Relaxed structures: PbSnSTe

In PbSnSTe, one Sn atom in 7 was replaced by Ag or Bi. All runs used one cell of 28 atoms, in which the atoms and the lattice relaxed.

Ag substituting for Sn in PbSnSTe (R3m), 1 in 7, relaxed in PBEsol (VASP):
{"group": "R3", "cell": {"a": 11.345, "c": 20.793}, "sites": [["Ag", "3a", 0, 0, 0.7987], ["Pb", "3a", 0, 0, 0.276], ["Pb", "9b", 0.0389, 0.8033, 0.9441], ["Pb", "9b", 0.1387, 0.4283, 0.2749], ["S", "3a", 0, 0, 0.5326], ["S", "9b", 0.0485, 0.8106, 0.1991], ["S", "9b", 0.1463, 0.4352, 0.5315], ["Sn", "9b", 0.051, 0.8088, 0.4604], ["Sn", "9b", 0.1436, 0.4231, 0.7942], ["Te", "3a", 0, 0, 0.0392], ["Te", "9b", 0.0439, 0.8164, 0.708], ["Te", "9b", 0.1429, 0.4277, 0.039]]}

Bi substituting for Sn in PbSnSTe (R3m), 1 in 7, relaxed in PBEsol (VASP):
{"group": "R3", "cell": {"a": 11.461, "c": 20.918}, "sites": [["Bi", "3a", 0, 0, 0.0796], ["Pb", "3a", 0, 0, 0.5625], ["Pb", "9b", 0.0508, 0.811, 0.2272], ["Pb", "9b", 0.1429, 0.4278, 0.5616], ["S", "3a", 0, 0, 0.8196], ["S", "9b", 0.0486, 0.8114, 0.4856], ["S", "9b", 0.1444, 0.4305, 0.8187], ["Sn", "9b", 0.046, 0.8103, 0.7475], ["Sn", "9b", 0.1435, 0.4317, 0.0807], ["Te", "3a", 0, 0, 0.3239], ["Te", "9b", 0.0472, 0.8086, 0.9916], ["Te", "9b", 0.1422, 0.4288, 0.3252]]}
